Crystal record: TaRuPtGa (P4mm)

This crystal was derived from TaRuPtAl (P4mm; itself made from RuAl by substitution) by replacing Al by Ga.

r2SCAN: meta-GGA DFT (our DFT code), gave the structure
PBEsol: plane-wave DFT (our DFT code), relaxed for itself

Computing times, on virtual CPUs of a shared Intel Xeon (Granite Rapids) server
Method | k-points | One run
r2SCAN (our DFT code) | 13×13×6 | 1.8 min on 1 CPU
r2SCAN (VASP) | 13×13×6 | not given
PBEsol (our DFT code) | 13×13×6 | 41 s on 1 CPU
MS2 (VASP) | 13×13×6 | not given
One run is the wall time to compute the 4-atom cell from scratch, at fixed geometry with those k-points, plus any analysis of its bands, orbitals and charges, which differs between methods.

The plasma energy is the unscreened one, from the bands' slopes on the Fermi surface, which was sampled on a fine grid of its own, and not on the k-mesh. It is not the plasmon's energy, which is shifted by transitions between bands. Among metals that have been measured, Drude fits to optical data mostly come within 10% of such values for simple and noble metals. They are up to about 40% lower for transition metals and their compounds, and lower still for strongly correlated ones. The mean over directions is a root mean square. Spin-orbit coupling can matter with Pt and Ta: in tests on metals with 5d elements, it lowered the plasma energy by 5% typically and 17% at most. The product ρλ of resistivity and mean free path follows from the Fermi surface alone, which was sampled on a fine grid of its own, and not on the k-mesh. It assumes one mean free path λ for all electrons, and gives neither ρ nor λ by itself. The smaller it is, the less resistivity a thin film's or wire's surfaces add. As a guide to real films it is rough: among metals that have been measured, fits to resistivity against thickness match it for some, and are larger for most, at times tenfold. The mean over directions is a harmonic one, and can be far from the value in any one direction: here the values in the basal plane and along c differ by a factor of up to 1.5. Spin-orbit coupling can matter with Pt and Ta: in tests on W and Pt, it raised ρλ by 10 to 25%.

The crystal is tetragonal (P4mm). Its primitive cell in fractional coordinates:
a, b, c = 2.934, 2.934, 6.99 Å; α, β, γ = 90°, 90°, 90°
Ga 0 0 0.9832
Ru 0.5 0.5 0.7681
Ta 0 0 0.5173
Pt 0.5 0.5 0.2314

At 0 K, the machine-learned potential PET-OMat-S finds no imaginary vibration in a supercell of 64 atoms.

Method | Formation energy (eV/atom) | Volume per atom (Å³) | Drude plasma energy (mean over directions), in eV | Resistivity times mean free path, ρλ (mean over directions), in 10⁻¹⁶ Ω m²
r2SCAN | −0.518 | 15.04 | 5.01 | 10.1
PBEsol | −0.492 | 14.83 | 5.15 | 9.8

It has no band gap in r2SCAN, and the states at the Fermi level are mainly Ta d and Ru d.